Relaxed structures: Sc3IrO6

In Sc3IrO6, one Sc atom in 12 was replaced by Ca or Y. All runs used one cell of 40 atoms, in which the atoms and the lattice relaxed.

Ca substituting for Sc in Sc3IrO6 (R-3), 1 in 12, spin-polarized, relaxed in r2SCAN:
40
Lattice="0.0358 5.1106 6.9317 4.4215 2.5704 -6.92 -4.4842 2.5654 -6.9621" pbc="T T T"
O -1.114 3.816 -9.785
O 1.774 4.956 -9.694
O -0.806 6.763 -9.706
Ir -0.021 5.144 -8.667
O -1.852 5.287 -7.656
O 0.843 3.561 -7.611
O 1.037 6.611 -7.615
O 2.891 2.796 -5.555
Sc 0.788 3.078 -5.614
O -3.521 3.786 -5.638
Sc -2.219 5.466 -5.632
Sc 1.357 6.865 -5.598
O 0.572 8.825 -5.611
Sc -2.301 2.246 -4.797
O -0.98 3.943 -4.798
Sc 3.631 4.611 -4.781
O 1.512 4.93 -4.774
O -0.602 6.553 -4.813
Sc -1.384 8.55 -4.812
Ir -0.013 5.11 -3.475
O -1.595 5.194 -2.274
O 1.054 6.264 -2.255
Sc 1.365 1.722 -2.156
Sc -3.658 5.612 -2.18
O 0.564 3.694 -2.108
Sc 2.279 7.994 -2.133
O -3.033 7.455 -1.463
O -0.6 1.425 -1.36
Sc -1.407 3.36 -1.313
Sc 2.196 4.774 -1.306
O 3.478 6.442 -1.308
Ca -0.819 7.181 -1.345
Ir 4.439 7.682 -0.003
O -1.056 3.636 0.719
O 1.819 4.948 0.727
O -0.726 6.789 0.849
Ir 0.01 5.114 1.76
O -1.805 5.284 2.75
O 0.764 3.435 2.752
O 1.069 6.583 2.758

Ca substituting for Sc in Sc3IrO6 (R-3), 1 in 12, spin-polarized, relaxed in PBEsol:
40
Lattice="0.0364 5.0907 6.8877 4.4094 2.5563 -6.8725 -4.4667 2.5474 -6.9124" pbc="T T T"
O -1.105 3.8 -9.712
O 1.759 4.915 -9.624
O -0.793 6.72 -9.637
Ir -0.019 5.116 -8.605
O 0.825 3.553 -7.555
O -1.833 5.264 -7.604
O 1.026 6.553 -7.554
Sc 0.786 3.074 -5.559
O -3.512 3.764 -5.603
Sc -2.204 5.43 -5.582
O 0.578 8.783 -5.565
O 2.888 2.778 -5.518
Sc 1.36 6.824 -5.541
Sc -2.285 2.236 -4.767
O -0.986 3.912 -4.789
Sc 3.618 4.594 -4.756
O 1.531 4.906 -4.756
O -0.597 6.52 -4.787
Sc -1.374 8.501 -4.782
Ir -0.01 5.081 -3.459
O -1.607 5.168 -2.241
Sc -3.634 5.576 -2.151
O 1.062 6.251 -2.218
Sc 1.36 1.72 -2.133
O 0.562 3.675 -2.092
Sc 2.27 7.946 -2.104
O -3.02 7.422 -1.444
O -0.595 1.415 -1.349
Sc -1.403 3.351 -1.315
Sc 2.183 4.764 -1.309
O 3.48 6.414 -1.283
Ca -0.811 7.13 -1.342
Ir 4.428 7.649 0.005
O -1.041 3.641 0.71
O 1.801 4.927 0.725
O -0.708 6.739 0.844
Ir 0.015 5.088 1.754
O 0.757 3.426 2.735
O -1.782 5.267 2.735
O 1.071 6.543 2.743

Y substituting for Sc in Sc3IrO6 (R-3), 1 in 12, relaxed in r2SCAN:
40
Lattice="0.0389 5.1172 6.9333 4.4394 2.5645 -6.9128 -4.4947 2.5515 -6.9529" pbc="T T T"
O -1.12 3.745 -9.763
O 1.787 4.944 -9.668
O -0.802 6.745 -9.696
Ir -0.022 5.123 -8.655
O -1.859 5.256 -7.654
O 0.827 3.507 -7.604
O 1.033 6.581 -7.598
Sc 0.802 3.097 -5.568
O -3.533 3.775 -5.615
Sc -2.214 5.445 -5.615
Sc 1.365 6.846 -5.575
O 0.586 8.816 -5.573
O 2.912 2.791 -5.55
Sc -2.312 2.246 -4.777
O -0.989 3.917 -4.821
Sc 3.648 4.616 -4.784
O 1.539 4.92 -4.793
O -0.605 6.546 -4.824
Sc -1.387 8.53 -4.832
Ir -0.011 5.108 -3.475
Sc 1.347 1.743 -2.162
O -1.6 5.23 -2.176
Sc -3.681 5.583 -2.165
O 1.054 6.301 -2.179
O 0.57 3.697 -2.097
Sc 2.328 7.987 -2.124
O -0.587 1.424 -1.361
O -3.009 7.453 -1.445
Sc -1.404 3.368 -1.312
Sc 2.203 4.774 -1.316
O 3.519 6.437 -1.306
Y -0.806 7.171 -1.349
Ir 4.469 7.681 0.016
O -1.054 3.645 0.713
O 1.832 4.951 0.715
O -0.743 6.785 0.804
Ir 0.018 5.113 1.753
O 0.777 3.445 2.759
O -1.798 5.291 2.756
O 1.079 6.598 2.755

Y substituting for Sc in Sc3IrO6 (R-3), 1 in 12, relaxed in PBEsol:
40
Lattice="0.0416 5.0861 6.9034 4.4145 2.5488 -6.881 -4.4755 2.536 -6.9248" pbc="T T T"
O -1.12 3.725 -9.722
O -0.803 6.699 -9.656
O 1.773 4.912 -9.622
Ir -0.025 5.089 -8.615
O 0.822 3.489 -7.568
O -1.854 5.221 -7.626
O 1.024 6.536 -7.563
O -3.52 3.748 -5.595
Sc -2.209 5.413 -5.593
O 2.898 2.777 -5.525
Sc 0.795 3.078 -5.541
Sc 1.359 6.807 -5.549
O 0.578 8.767 -5.547
Sc -2.301 2.232 -4.756
O -0.987 3.897 -4.798
Sc 3.628 4.592 -4.762
O 1.528 4.891 -4.768
O -0.602 6.502 -4.809
Sc -1.384 8.476 -4.814
Ir -0.014 5.079 -3.46
Sc 1.34 1.735 -2.154
O -1.592 5.2 -2.17
Sc -3.663 5.543 -2.155
O 1.05 6.261 -2.174
O 0.561 3.68 -2.086
Sc 2.315 7.938 -2.113
O -0.581 1.414 -1.356
O -2.999 7.407 -1.44
Sc -1.401 3.346 -1.304
Sc 2.194 4.742 -1.309
O 3.502 6.398 -1.298
Y -0.8 7.13 -1.345
Ir 4.446 7.633 0.018
O -1.049 3.625 0.71
O 1.823 4.922 0.713
O -0.737 6.742 0.801
Ir 0.02 5.079 1.744
O 0.775 3.425 2.75
O -1.785 5.261 2.741
O 1.073 6.553 2.74
